Relaxed structures from a DFT study of interstitial Cr in InN (P63mc)

They can include metastable forms and reference structures, such as a clean host or a free molecule. Learned potentials proposed many of the starting structures, and made any amorphous part.

A periodic cell (CrIn36N36, charge +4, atomic moments summing to 1.7 μB), relaxed in r2SCAN:
73
Lattice="10.6423 0 0 5.3212 9.2165 0 0 0 11.4437" pbc="T T T"
Cr 15.931 9.172 1.644
N 10.644 1.773 2.079
N 3.579 2.06 2.116
N 7.06 2.069 2.112
N 5.327 5.066 2.11
N 8.86 5.111 2.134
N 12.439 5.109 2.134
N 10.649 8.21 2.133
N 6.865 8.317 2.091
N 14.44 8.326 2.103
In 10.648 4.132 2.827
In 8.909 7.148 2.829
In 12.375 7.141 2.838
In 5.323 1.036 2.854
In 3.562 4.083 2.854
In 7.091 4.088 2.853
In 1.976 1.147 3.062
In 8.673 1.205 3.078
In 5.373 6.888 3.088
N 5.323 1.038 5.003
N 3.561 4.09 5.005
N 7.093 4.095 5.005
N 10.648 4.078 4.962
N 8.853 7.184 4.962
N 12.444 7.185 4.968
N 1.787 1.034 5.129
N 8.859 1.038 5.14
N 5.327 7.149 5.146
In 8.867 5.121 5.671
In 12.431 5.118 5.671
In 10.647 8.209 5.671
In 3.593 2.074 5.779
In 7.049 2.079 5.78
In 10.65 2.082 5.776
In 5.326 5.06 5.785
In 7.126 8.186 5.773
In 14.177 8.187 5.775
N 8.867 5.118 7.832
N 12.42 5.115 7.831
N 10.641 8.196 7.831
N 3.555 2.051 7.916
N 7.072 2.059 7.914
N 10.644 2.065 7.922
N 5.32 5.092 7.919
N 7.11 8.184 7.921
N 14.181 8.187 7.932
In 1.783 1.029 8.53
In 8.851 1.045 8.514
In 10.642 4.133 8.531
In 5.33 7.141 8.512
In 8.902 7.148 8.527
In 12.38 7.147 8.515
In 5.317 1.01 8.575
In 3.532 4.098 8.575
In 7.111 4.103 8.575
N 1.775 1.022 10.731
N 5.325 1.024 10.739
N 8.869 1.042 10.712
N 3.552 4.094 10.738
N 7.108 4.1 10.738
N 10.652 4.151 10.72
N 8.924 7.145 10.718
N 12.388 7.148 10.714
N 5.337 7.157 10.713
In 14.154 8.172 11.111
In 10.647 2.117 11.205
In 7.161 8.158 11.191
In 3.557 2.05 11.39
In 7.09 2.056 11.385
In 5.329 5.108 11.383
In 8.862 5.114 11.407
In 12.443 5.115 11.405
In 10.654 8.215 11.404

A periodic cell (CrIn36N36, charge +2, atomic moments summing to 3.3 μB), relaxed in r2SCAN:
73
Lattice="10.6423 0 0 5.3212 9.2165 0 0 0 11.4437" pbc="T T T"
Cr 10.641 0.031 1.608
N 10.639 1.895 2.11
N 3.579 2.078 2.138
N 7.055 2.082 2.133
N 5.322 5.085 2.13
N 8.86 5.125 2.144
N 12.424 5.129 2.148
N 10.642 8.21 2.149
N 6.936 8.29 2.1
N 14.351 8.29 2.111
In 10.637 4.104 2.817
In 8.854 7.177 2.813
In 12.419 7.18 2.823
In 5.319 1.04 2.856
In 3.552 4.105 2.855
In 7.092 4.107 2.855
In 1.953 1.136 3.043
In 8.676 1.138 3.042
In 5.318 6.963 3.04
N 5.326 1.047 5.013
N 3.56 4.104 5.012
N 7.095 4.105 5.013
N 10.649 4.093 4.972
N 8.859 7.193 4.968
N 12.44 7.193 4.973
N 1.792 1.044 5.129
N 8.858 1.048 5.129
N 5.328 7.162 5.131
In 8.874 5.136 5.667
In 12.424 5.134 5.671
In 10.648 8.209 5.67
In 3.591 2.084 5.775
In 7.062 2.086 5.776
In 10.647 2.088 5.762
In 5.328 5.086 5.772
In 7.123 8.192 5.764
In 14.179 8.197 5.764
N 8.863 5.131 7.833
N 12.422 5.132 7.837
N 10.643 8.211 7.836
N 3.557 2.064 7.918
N 7.08 2.066 7.918
N 10.64 2.072 7.917
N 5.32 5.11 7.915
N 7.105 8.197 7.919
N 14.18 8.199 7.919
In 1.781 1.041 8.545
In 8.855 1.042 8.544
In 10.641 4.143 8.527
In 5.321 7.161 8.535
In 8.898 7.164 8.531
In 12.387 7.166 8.533
In 5.319 1.022 8.583
In 3.533 4.112 8.582
In 7.108 4.113 8.578
N 1.776 1.042 10.734
N 5.323 1.039 10.748
N 8.869 1.044 10.731
N 3.547 4.112 10.746
N 7.104 4.113 10.741
N 10.646 4.171 10.705
N 5.325 7.169 10.716
N 8.916 7.163 10.709
N 12.382 7.164 10.714
In 10.643 2.146 11.247
In 7.154 8.169 11.245
In 14.143 8.173 11.247
In 3.552 2.067 11.411
In 7.095 2.069 11.408
In 5.327 5.128 11.406
In 8.861 5.136 11.422
In 12.431 5.135 11.422
In 10.647 8.223 11.422

A periodic cell (CrIn36N36, charge +3, atomic moments summing to 2.6 μB), relaxed in r2SCAN:
73
Lattice="10.6423 0 0 5.3212 9.2165 0 0 0 11.4437" pbc="T T T"
Cr 5.314 9.199 1.609
N 10.644 1.835 2.09
N 3.583 2.064 2.124
N 7.061 2.068 2.124
N 5.326 5.072 2.122
N 8.863 5.112 2.139
N 12.43 5.11 2.138
N 10.646 8.203 2.136
N 6.919 8.29 2.096
N 14.364 8.287 2.096
In 10.644 4.099 2.819
In 8.88 7.162 2.817
In 12.409 7.16 2.82
In 5.322 1.033 2.852
In 3.559 4.087 2.852
In 7.092 4.09 2.854
In 1.966 1.133 3.047
In 8.674 1.138 3.051
In 5.326 6.931 3.054
N 5.329 1.037 5.006
N 3.564 4.097 5.007
N 7.096 4.097 5.009
N 10.649 4.079 4.964
N 8.855 7.184 4.962
N 12.441 7.183 4.964
N 1.793 1.037 5.127
N 8.86 1.038 5.13
N 5.328 7.152 5.13
In 8.873 5.124 5.667
In 12.428 5.122 5.666
In 10.649 8.203 5.666
In 3.596 2.076 5.77
In 7.06 2.078 5.774
In 10.65 2.078 5.765
In 5.33 5.075 5.778
In 7.122 8.186 5.761
In 14.178 8.186 5.764
N 8.867 5.116 7.832
N 12.42 5.115 7.829
N 10.641 8.196 7.83
N 3.561 2.054 7.91
N 7.081 2.055 7.914
N 10.642 2.059 7.916
N 5.322 5.102 7.918
N 7.106 8.184 7.913
N 14.18 8.184 7.917
In 1.787 1.029 8.531
In 8.856 1.03 8.533
In 10.643 4.127 8.527
In 12.386 7.149 8.521
In 5.323 7.152 8.534
In 8.897 7.15 8.525
In 5.321 1.01 8.575
In 3.535 4.101 8.575
In 7.109 4.102 8.576
N 1.789 1.028 10.72
N 5.33 1.023 10.74
N 8.873 1.028 10.723
N 3.554 4.099 10.739
N 7.106 4.098 10.74
N 10.65 4.147 10.711
N 8.921 7.143 10.709
N 12.379 7.143 10.705
N 5.33 7.167 10.726
In 10.653 2.116 11.224
In 7.165 8.161 11.224
In 14.135 8.159 11.212
In 3.561 2.053 11.397
In 7.099 2.053 11.397
In 5.33 5.116 11.395
In 8.865 5.114 11.412
In 12.437 5.114 11.409
In 10.65 8.209 11.407

A periodic cell (CrIn36N36, charge +4, atomic moments summing to 1.8 μB), relaxed in r2SCAN:
73
Lattice="10.6423 0 0 5.3212 9.2165 0 0 0 11.4437" pbc="T T T"
In 7.231 1.918 0.28
In 5.282 5.297 0.287
N 10.653 2.037 2.107
N 3.565 2.05 2.107
N 12.461 5.117 2.06
N 7.1 8.194 2.113
N 10.67 8.218 2.059
N 14.217 8.198 2.111
N 8.909 5.135 2.193
N 7.123 2.007 2.425
N 5.308 5.152 2.43
In 1.784 1.022 2.791
In 7.139 4.112 2.761
In 10.701 4.077 2.754
In 8.89 7.215 2.756
In 12.44 7.174 2.754
In 5.27 0.988 2.858
In 8.966 0.976 2.897
In 3.499 4.057 2.863
In 5.336 7.263 2.902
N 10.696 4.05 4.926
N 8.867 7.227 4.929
N 12.437 7.172 4.936
N 1.765 1.008 4.962
N 5.274 0.994 5.03
N 3.505 4.056 5.035
N 8.913 0.992 5.062
N 5.323 7.212 5.065
N 7.125 4.108 5.362
In 7.089 1.911 5.508
In 5.206 5.174 5.52
In 9.052 5.218 5.475
In 12.395 5.145 5.634
In 10.663 8.151 5.639
In 3.504 2.013 5.684
In 10.674 2.04 5.7
In 7.112 8.211 5.702
In 14.175 8.176 5.741
Cr 7.21 4.149 7.286
N 8.727 5.029 7.745
N 12.322 5.136 7.809
N 10.621 8.091 7.814
N 3.506 2.009 7.853
N 10.618 2.034 7.86
N 7.044 2.315 7.867
N 5.528 4.924 7.867
N 7.08 8.161 7.862
N 14.189 8.181 7.905
In 5.242 0.891 8.409
In 3.389 4.071 8.403
In 10.577 4.056 8.542
In 8.811 7.118 8.545
In 1.724 0.985 8.568
In 8.845 1.056 8.565
In 5.345 7.116 8.568
In 12.416 7.158 8.565
In 5.985 3.461 9.58
N 5.432 1.2 10.605
N 3.76 4.095 10.603
N 1.804 1.033 10.716
N 8.887 1.042 10.721
N 10.666 4.113 10.691
N 5.353 7.165 10.727
N 8.901 7.171 10.695
N 12.452 7.183 10.711
N 7.046 4.062 11.266
In 12.471 5.123 11.341
In 10.678 8.23 11.342
In 3.556 2.047 11.398
In 10.673 2.057 11.393
In 8.907 5.136 11.433
In 7.125 8.207 11.399
In 14.228 8.209 11.384

A periodic cell (CrIn36N36, charge +3, atomic moments summing to 2.6 μB), relaxed in r2SCAN:
73
Lattice="10.6423 0 0 5.3212 9.2165 0 0 0 11.4437" pbc="T T T"
Cr 8.85 3.053 1.489
N 3.536 2.047 2.137
N 7.261 2.135 2.088
N 10.445 2.139 2.086
N 8.857 4.891 2.082
N 5.281 5.126 2.135
N 12.433 5.121 2.137
N 14.182 8.139 2.134
N 7.076 8.174 2.141
N 10.642 8.168 2.138
In 1.766 1.01 2.819
In 5.3 1.003 2.821
In 8.857 7.154 2.822
In 3.536 4.096 2.857
In 5.302 7.149 2.86
In 12.417 7.146 2.857
In 8.859 0.809 3.034
In 6.911 4.181 3.038
In 10.797 4.176 3.036
N 1.742 1.029 4.964
N 5.333 1.026 4.964
N 3.541 4.098 5.01
N 8.861 7.133 4.967
N 5.304 7.152 5.014
N 12.418 7.153 5.01
N 8.86 0.998 5.121
N 7.076 4.093 5.125
N 10.644 4.094 5.125
In 3.539 2.047 5.66
In 7.082 8.182 5.658
In 10.641 8.18 5.66
In 7.071 2.028 5.766
In 10.648 2.029 5.768
In 5.279 5.131 5.774
In 8.861 5.13 5.774
In 12.445 5.132 5.768
In 14.182 8.14 5.771
N 3.529 2.038 7.823
N 7.072 8.171 7.822
N 10.633 8.168 7.823
N 7.07 2.023 7.924
N 10.636 2.023 7.926
N 5.298 5.107 7.919
N 8.853 5.113 7.933
N 12.411 5.107 7.913
N 14.176 8.161 7.916
In 1.792 0.985 8.513
In 5.271 0.986 8.508
In 8.852 0.99 8.547
In 10.642 4.083 8.547
In 8.85 7.192 8.512
In 3.532 4.067 8.573
In 7.067 4.081 8.553
In 5.317 7.156 8.574
In 12.39 7.156 8.573
N 1.824 0.973 10.697
N 5.253 0.974 10.691
N 8.86 1.017 10.75
N 3.54 4.081 10.74
N 10.63 4.075 10.748
N 5.314 7.152 10.74
N 8.858 7.223 10.696
N 12.408 7.153 10.74
N 7.097 4.072 10.757
In 6.995 1.975 11.222
In 10.722 1.981 11.216
In 8.864 5.207 11.212
In 3.538 2.051 11.409
In 5.31 5.108 11.411
In 12.413 5.109 11.412
In 7.07 8.17 11.416
In 10.648 8.169 11.41
In 14.183 8.17 11.411

A periodic cell (CrIn36N36, charge +3, atomic moments summing to 2.6 μB), relaxed in r2SCAN:
73
Lattice="10.6423 0 0 5.3212 9.2165 0 0 0 11.4437" pbc="T T T"
Cr 12.417 9.165 1.262
N 7.105 1.828 2.025
N 10.819 8.307 2.029
N 14.022 8.316 2.034
N 3.531 2.087 2.116
N 10.673 2.085 2.116
N 5.32 5.128 2.113
N 8.887 5.125 2.112
N 12.427 5.111 2.124
N 7.101 8.226 2.113
In 1.78 1.063 2.833
In 3.544 4.11 2.843
In 7.101 4.097 2.785
In 10.665 4.11 2.84
In 5.326 7.182 2.789
In 8.874 7.18 2.792
In 5.195 1.118 2.963
In 9.005 1.117 2.963
In 12.424 7.023 2.988
N 7.106 4.097 4.931
N 5.303 7.216 4.935
N 8.906 7.215 4.938
N 1.786 1.074 4.985
N 3.544 4.13 4.997
N 10.671 4.13 4.994
N 5.323 1.059 5.068
N 8.889 1.061 5.07
N 12.425 7.198 5.082
In 5.329 5.149 5.623
In 8.885 5.147 5.621
In 7.105 8.239 5.616
In 3.535 2.1 5.728
In 7.105 2.09 5.728
In 10.68 2.101 5.725
In 10.643 8.225 5.746
In 14.21 8.224 5.742
In 12.429 5.133 5.752
N 5.322 5.143 7.787
N 8.883 5.14 7.785
N 7.099 8.241 7.779
N 3.547 2.09 7.884
N 7.102 2.084 7.893
N 10.659 2.092 7.88
N 12.424 5.173 7.912
N 10.638 8.221 7.92
N 14.207 8.223 7.913
In 1.781 1.049 8.538
In 5.314 1.072 8.534
In 8.893 1.073 8.528
In 3.562 4.139 8.546
In 10.643 4.14 8.546
In 7.101 4.164 8.471
In 5.373 7.173 8.461
In 8.826 7.172 8.456
In 12.425 7.213 8.573
N 5.43 7.14 10.64
N 8.782 7.141 10.635
N 1.79 1.059 10.71
N 8.878 1.059 10.739
N 3.551 4.148 10.716
N 7.107 4.205 10.652
N 10.669 4.153 10.715
N 5.353 1.052 10.751
N 12.43 7.316 10.839
In 7.117 2.212 11.21
In 10.473 8.172 11.171
In 14.384 8.184 11.181
In 3.551 2.101 11.396
In 10.673 2.106 11.395
In 5.323 5.136 11.392
In 8.893 5.136 11.389
In 12.433 5.188 11.41
In 7.107 8.248 11.388

A periodic cell (CrIn36N36, charge +2, atomic moments summing to 3.3 μB), relaxed in r2SCAN:
73
Lattice="10.6423 0 0 5.3212 9.2165 0 0 0 11.4437" pbc="T T T"
In 7.091 2.054 0.018
In 10.671 2.052 0.019
In 5.294 5.156 0.025
In 8.877 5.159 0.022
In 12.455 5.154 0.031
In 14.2 8.165 0.021
N 3.554 2.068 2.086
N 7.088 8.201 2.084
N 10.656 8.204 2.084
N 7.092 2.055 2.178
N 10.654 2.055 2.178
N 5.31 5.136 2.172
N 8.87 5.143 2.182
N 12.422 5.132 2.178
N 14.192 8.182 2.168
In 1.809 1.019 2.771
In 5.296 1.02 2.779
In 8.873 1.014 2.798
In 3.547 4.094 2.838
In 7.083 4.114 2.808
In 10.65 4.111 2.821
In 5.336 7.183 2.837
In 8.872 7.222 2.767
In 12.406 7.183 2.837
N 1.839 1.012 4.95
N 8.877 7.266 4.945
N 5.287 1.017 4.959
N 8.879 1.026 4.984
N 3.549 4.112 5.005
N 7.105 4.113 5.003
N 10.628 4.105 5.024
N 5.334 7.183 5.002
N 12.418 7.18 5.003
In 7.04 2.018 5.503
In 10.727 2.004 5.502
In 8.864 5.255 5.493
In 3.56 2.079 5.678
In 5.322 5.138 5.675
In 12.419 5.136 5.678
In 7.092 8.209 5.679
In 10.665 8.208 5.679
In 14.197 8.195 5.669
Cr 8.88 3.115 7.214
N 3.556 2.072 7.847
N 10.494 2.147 7.796
N 7.275 2.155 7.803
N 8.871 4.974 7.802
N 5.294 5.153 7.843
N 12.451 5.152 7.847
N 7.092 8.201 7.844
N 10.66 8.203 7.848
N 14.198 8.165 7.837
In 1.769 1.037 8.514
In 5.333 1.04 8.517
In 8.87 7.179 8.517
In 3.552 4.118 8.563
In 5.324 7.181 8.559
In 12.431 7.18 8.562
In 8.881 0.847 8.724
In 6.936 4.205 8.73
In 10.809 4.2 8.73
N 1.767 1.052 10.668
N 5.352 1.054 10.667
N 3.553 4.122 10.719
N 5.324 7.177 10.717
N 8.879 7.164 10.672
N 12.432 7.176 10.718
N 8.88 1.022 10.821
N 7.091 4.12 10.824
N 10.659 4.117 10.821
In 3.559 2.068 11.363
In 7.102 8.209 11.361
In 10.655 8.21 11.362

A periodic cell (CrIn70N70, charge +4, atomic moments summing to 1.8 μB), relaxed in r2SCAN:
141
Lattice="10.6423 6.1444 -5.7219 3.5474 12.2887 5.7219 12.4161 -3.0722 5.7219" pbc="T T T"
N 8.85 5.116 -3.502
N 12.404 5.101 -3.548
N 10.614 8.199 -3.547
In 10.64 4.08 -2.857
In 8.846 7.183 -2.856
In 12.382 7.154 -2.889
In 7.077 4.092 -2.823
N 1.774 1.029 -0.652
N 10.631 4.099 -0.683
N 14.169 4.062 -0.722
N 17.754 4.071 -0.713
N 15.915 7.125 -0.701
N 8.86 7.166 -0.683
N 12.388 7.157 -0.72
N 10.597 10.247 -0.722
N 14.122 10.228 -0.7
N 12.397 13.349 -0.714
N 7.082 4.093 -0.635
N 21.271 4.083 -0.629
N 14.166 16.388 -0.63
N 17.762 10.26 -0.353
In 17.719 8.043 -0.15
In 15.954 5.042 -0.075
In 14.142 8.171 -0.062
In 12.337 11.304 -0.076
In 15.819 11.332 -0.145
In 7.097 2.038 0.027
In 14.197 2.038 0.005
In 3.546 2.052 0.007
In 10.641 2.064 -0.013
In 5.309 5.135 0.027
In 8.867 5.125 -0.004
In 12.417 5.116 -0.036
In 19.502 5.093 0.033
In 7.102 8.193 -0.013
In 10.635 8.203 -0.036
In 8.858 11.284 0.004
In 14.156 14.351 0.032
Cr 17.871 10.322 1.573
N 19.383 11.196 2.031
N 15.979 5.048 2.103
N 12.436 5.126 2.135
N 10.651 8.216 2.135
N 14.173 8.19 2.12
N 16.178 11.097 2.147
N 12.353 11.325 2.102
N 5.325 -1.054 2.181
N 3.528 2.042 2.181
N 7.093 2.04 2.244
N 10.649 2.029 2.157
N 14.187 2.028 2.172
N 17.732 2.039 2.173
N 1.744 5.146 2.181
N 5.308 5.131 2.244
N 8.871 5.128 2.218
N 19.469 5.186 2.2
N 7.075 8.216 2.157
N 21.231 8.212 2.166
N 17.692 8.474 2.151
N 8.843 11.282 2.172
N 10.626 14.346 2.173
N 14.22 14.278 2.199
N 17.723 14.29 2.166
In 15.872 7.03 2.713
In 14.014 10.24 2.71
In 5.282 0.992 2.828
In 8.896 0.982 2.827
In 3.495 4.087 2.829
In 7.094 4.102 2.778
In 10.678 4.077 2.794
In 14.178 4.068 2.839
In 5.293 7.221 2.828
In 8.864 7.218 2.794
In 12.383 7.156 2.839
In 23.021 7.175 2.832
In 10.606 10.253 2.838
In 17.72 16.359 2.832
In 15.965 1.023 2.891
In 12.415 1.069 2.95
In 17.751 4.068 2.873
In 19.473 7.232 2.886
In 7.127 10.226 2.949
In 21.255 10.233 2.857
In 8.863 13.323 2.892
In 12.393 13.349 2.872
In 15.995 13.259 2.885
In 19.484 13.299 2.857
In 16.596 9.594 3.812
N 16.04 7.336 4.901
N 14.372 10.231 4.898
N 8.891 0.994 5.015
N 10.72 4.074 4.968
N 14.227 4.136 5.005
N 17.731 4.112 5.043
N 5.301 7.21 5.015
N 12.432 7.183 5.005
N 19.501 7.179 5.037
N 8.883 7.255 4.968
N 10.691 10.261 5.004
N 21.25 10.255 5.009
N 12.422 13.306 5.042
N 15.963 13.308 5.036
N 19.502 13.284 5.01
N 23.053 13.315 5.022
N 15.964 1.039 5.065
N 12.422 1.053 5.097
N 7.119 10.238 5.096
N 8.878 13.313 5.065
In 9.071 5.243 5.508
N 17.66 10.203 5.466
In 12.414 -1.02 5.73
In 10.637 2.053 5.73
In 14.203 2.084 5.737
In 12.46 5.136 5.707
In 15.979 5.18 5.683
In 7.091 8.193 5.73
In 10.672 8.231 5.707
In 14.186 8.196 5.725
In 5.319 11.267 5.727
In 8.902 11.265 5.737
In 12.47 11.256 5.682
In 23.031 11.28 5.723
In 21.28 14.315 5.723
In 19.502 11.265 5.757
In 24.806 14.327 5.778
In 17.834 8.08 5.997
In 15.909 11.416 6
N 15.932 5.161 7.848
N 12.431 11.226 7.848
N 12.361 5.124 7.869
N 10.614 8.151 7.869
N 14.178 8.192 7.877
N 19.509 11.27 7.927
N 17.728 8.153 8.091
N 15.919 11.286 8.093
In 14.162 4.126 8.562
In 12.399 7.164 8.582
In 10.649 10.21 8.563
In 17.743 10.25 8.629
In 15.911 7.162 8.665
In 14.152 10.207 8.666

A periodic cell (CrIn70N70, charge +3, atomic moments summing to 2.6 μB), relaxed in r2SCAN:
141
Lattice="10.6423 6.1444 -5.7219 3.5474 12.2887 5.7219 12.4161 -3.0722 5.7219" pbc="T T T"
Cr 10.638 6.139 -4.124
N 9.051 5.226 -3.616
N 12.23 5.229 -3.611
N 10.642 7.977 -3.614
In 7.104 4.103 -2.879
In 10.642 3.858 -2.673
In 8.663 7.288 -2.674
In 12.623 7.29 -2.676
N 1.787 1.03 -0.709
N 7.13 4.116 -0.731
N 14.159 4.121 -0.721
N 17.719 4.106 -0.696
N 15.963 7.178 -0.69
N 10.65 10.202 -0.721
N 14.2 10.233 -0.69
N 12.417 13.291 -0.696
N 10.644 4.078 -0.591
N 8.855 7.179 -0.593
N 12.44 7.182 -0.592
In 3.57 2.061 -0.026
In 7.111 2.062 -0.012
In 14.185 2.063 -0.012
In 5.34 5.127 -0.011
In 15.948 5.136 -0.004
In 19.489 5.125 -0.013
In 17.737 8.197 0.016
In 12.423 11.244 -0.004
In 8.879 11.254 -0.012
In 15.968 11.262 0.016
In 14.184 14.315 -0.014
In 10.637 1.998 0.065
In 8.862 5.117 0.06
In 12.424 5.121 0.065
In 7.05 8.212 0.063
In 10.647 8.2 0.065
In 14.239 8.221 0.08
N 3.615 2.087 2.146
N 5.277 -1 2.165
N 10.642 2.047 2.21
N 7.119 2.065 2.154
N 14.218 2.068 2.156
N 17.783 2.067 2.151
N 1.773 5.07 2.166
N 5.348 5.133 2.155
N 8.869 5.121 2.202
N 12.407 5.122 2.209
N 15.936 5.135 2.163
N 19.443 5.155 2.158
N 21.291 8.144 2.169
N 7.094 8.193 2.208
N 10.64 8.186 2.209
N 14.19 8.194 2.225
N 17.718 8.199 2.182
N 12.416 11.235 2.162
N 15.96 11.246 2.182
N 8.901 11.282 2.156
N 19.504 11.261 2.186
N 14.187 14.261 2.157
N 10.683 14.369 2.15
N 17.698 14.368 2.169
In 15.987 1.035 2.843
In 12.441 1.056 2.835
In 7.137 10.247 2.833
In 8.89 13.33 2.842
In 5.374 1.042 2.869
In 8.866 1.025 2.879
In 3.59 4.133 2.869
In 7.099 4.099 2.884
In 10.636 4.097 2.89
In 14.185 4.103 2.88
In 17.681 4.107 2.864
In 5.321 7.167 2.878
In 8.866 7.164 2.889
In 12.416 7.169 2.9
In 15.962 7.169 2.898
In 19.478 7.202 2.878
In 23.061 7.16 2.853
In 10.646 10.235 2.88
In 14.19 10.24 2.898
In 17.733 10.238 2.879
In 21.278 10.222 2.855
In 12.398 13.261 2.864
In 15.977 13.268 2.878
In 19.491 13.317 2.855
In 17.731 16.393 2.852
N 10.634 -2.045 5.022
N 8.864 1.022 5.044
N 15.986 1.029 5.014
N 12.43 1.088 5.016
N 7.093 4.094 5.045
N 14.195 4.098 5.043
N 17.739 4.099 5.027
N 5.319 7.163 5.043
N 19.514 7.162 5.043
N 3.548 10.232 5.022
N 7.159 10.218 5.014
N 10.649 10.243 5.043
N 21.284 10.222 5.022
N 8.886 13.328 5.013
N 12.42 13.312 5.027
N 15.96 13.318 5.043
N 19.494 13.32 5.023
N 22.997 13.276 4.999
N 10.636 4.096 5.051
N 8.867 7.161 5.051
N 12.415 7.166 5.064
N 15.971 7.168 5.067
N 14.194 10.245 5.067
N 17.741 10.242 5.052
In 12.419 -0.94 5.526
In 5.398 11.224 5.524
In 24.752 14.29 5.514
In 10.627 2.058 5.719
In 14.226 2.061 5.718
In 8.864 5.117 5.737
In 12.414 5.113 5.725
In 15.962 5.117 5.733
In 7.096 8.173 5.718
In 10.635 8.195 5.725
In 14.188 8.191 5.737
In 17.744 8.198 5.736
In 23.055 11.233 5.7
In 8.899 11.289 5.717
In 12.413 11.266 5.733
In 15.972 11.267 5.736
In 19.521 11.27 5.705
In 21.256 14.349 5.7
N 12.409 5.091 7.892
N 15.956 5.094 7.902
N 10.614 8.201 7.892
N 14.174 8.183 7.921
N 17.75 8.187 7.918
N 12.389 11.272 7.902
N 15.964 11.278 7.918
N 19.535 11.279 7.878
In 12.374 7.144 8.534
In 15.961 7.148 8.54
In 14.171 10.249 8.54
In 17.76 10.254 8.534
In 14.178 4.072 8.578
In 10.616 10.243 8.578

A periodic cell (CrIn70N70, charge +3, atomic moments summing to 2.6 μB), relaxed in r2SCAN:
141
Lattice="10.6423 6.1444 -5.7219 3.5474 12.2887 5.7219 12.4161 -3.0722 5.7219" pbc="T T T"
N 8.895 5.133 -3.581
N 12.415 5.121 -3.533
N 10.643 8.191 -3.531
In 7.138 4.132 -2.867
In 8.87 7.168 -2.858
In 10.645 4.098 -2.849
In 12.414 7.163 -2.845
N 7.107 4.092 -0.704
N 10.64 4.093 -0.688
N 14.183 4.1 -0.684
N 17.746 4.104 -0.692
N 8.866 7.166 -0.692
N 12.417 7.159 -0.684
N 15.963 7.168 -0.667
N 10.724 10.209 -0.729
N 14.202 10.243 -0.693
N 12.428 13.329 -0.722
N 1.766 1.034 -0.611
In 8.969 11.21 -0.226
In 10.644 2.052 0.006
In 14.17 2.065 -0.012
In 5.327 5.1 -0.023
In 8.874 5.119 0.007
In 12.411 5.117 0.005
In 15.962 5.113 -0.013
In 19.511 5.12 0.003
In 7.089 8.17 -0.019
In 10.648 8.166 -0.013
In 14.182 8.196 -0.013
In 17.736 8.192 0.006
In 12.457 11.291 -0.018
In 15.963 11.266 0.003
In 14.202 14.354 -0.028
In 3.554 2.059 0.054
In 7.145 2.077 0.063
N 1.811 5.14 2.139
N 5.324 5.095 2.145
N 8.687 11.373 2.092
N 10.704 14.372 2.141
N 14.214 14.354 2.14
N 5.313 -1.02 2.199
N 3.546 2.043 2.199
N 14.198 1.997 2.158
N 17.735 1.996 2.152
N 7.098 2.051 2.21
N 10.627 2.054 2.172
N 8.866 5.105 2.172
N 12.407 5.117 2.174
N 15.956 5.089 2.155
N 19.503 5.097 2.174
N 7.092 8.127 2.151
N 10.601 8.227 2.158
N 14.158 8.202 2.155
N 17.721 8.183 2.196
N 21.297 8.185 2.194
N 12.371 11.289 2.152
N 15.939 11.269 2.174
N 19.51 11.28 2.194
N 17.735 14.339 2.191
In 15.967 0.991 2.828
In 14.182 4.075 2.841
In 17.723 4.069 2.844
In 5.303 7.119 2.85
In 15.915 7.141 2.792
In 19.507 7.148 2.817
In 12.394 7.175 2.841
In 23.109 7.172 2.81
In 14.159 10.242 2.845
In 17.718 10.247 2.818
In 10.617 10.262 2.828
In 21.305 10.253 2.808
In 19.538 13.356 2.811
In 5.325 1.028 2.89
In 8.869 1.025 2.885
In 12.385 1.056 2.869
In 3.556 4.094 2.866
In 7.096 4.098 2.884
In 10.637 4.094 2.87
In 8.88 7.128 2.868
In 12.469 13.331 2.855
In 15.963 13.314 2.864
In 17.73 16.387 2.877
In 7.095 10.025 3.025
In 9.062 13.425 3.027
N 10.64 -2.048 5.015
N 12.416 1.016 5.035
N 15.973 0.985 4.981
N 10.641 4.095 5.043
N 14.184 4.076 5.009
N 17.737 4.078 5.013
N 15.886 7.123 4.979
N 5.321 7.166 5.015
N 8.862 7.172 5.036
N 12.395 7.173 5.01
N 19.512 7.172 5.033
N 14.175 10.248 5.014
N 17.742 10.236 5.035
N 21.285 10.239 5.022
N 3.584 10.262 4.972
N 10.612 10.268 4.981
N 12.419 13.324 5.018
N 15.962 13.309 5.031
N 23.078 13.314 5.001
N 19.525 13.398 4.994
N 8.874 1.024 5.055
N 7.098 4.1 5.054
N 7.099 10.227 5.111
N 8.893 13.327 5.115
In 17.634 8.131 5.49
In 19.515 11.378 5.495
In 14.202 2.035 5.691
In 10.646 2.052 5.728
In 8.873 5.122 5.729
In 12.42 5.124 5.692
In 15.954 5.081 5.689
In 10.635 8.212 5.692
In 14.151 8.204 5.69
In 12.401 11.28 5.699
In 15.941 11.269 5.704
In 23.079 11.276 5.693
In 24.852 14.34 5.694
In 21.328 14.359 5.705
In 12.373 -1.01 5.766
In 7.085 8.148 5.766
In 5.315 11.261 5.769
In 8.88 11.266 5.776
Cr 19.508 9.216 7.214
N 17.917 8.297 7.808
N 19.514 11.054 7.81
N 12.434 5.132 7.868
N 16.003 5.155 7.861
N 10.675 8.217 7.861
N 14.237 8.211 7.861
N 12.392 11.281 7.868
N 15.903 11.295 7.874
In 15.991 7.187 8.541
In 14.211 4.117 8.551
In 12.442 7.178 8.552
In 10.641 10.251 8.589
In 14.135 10.252 8.573
In 17.549 10.349 8.748
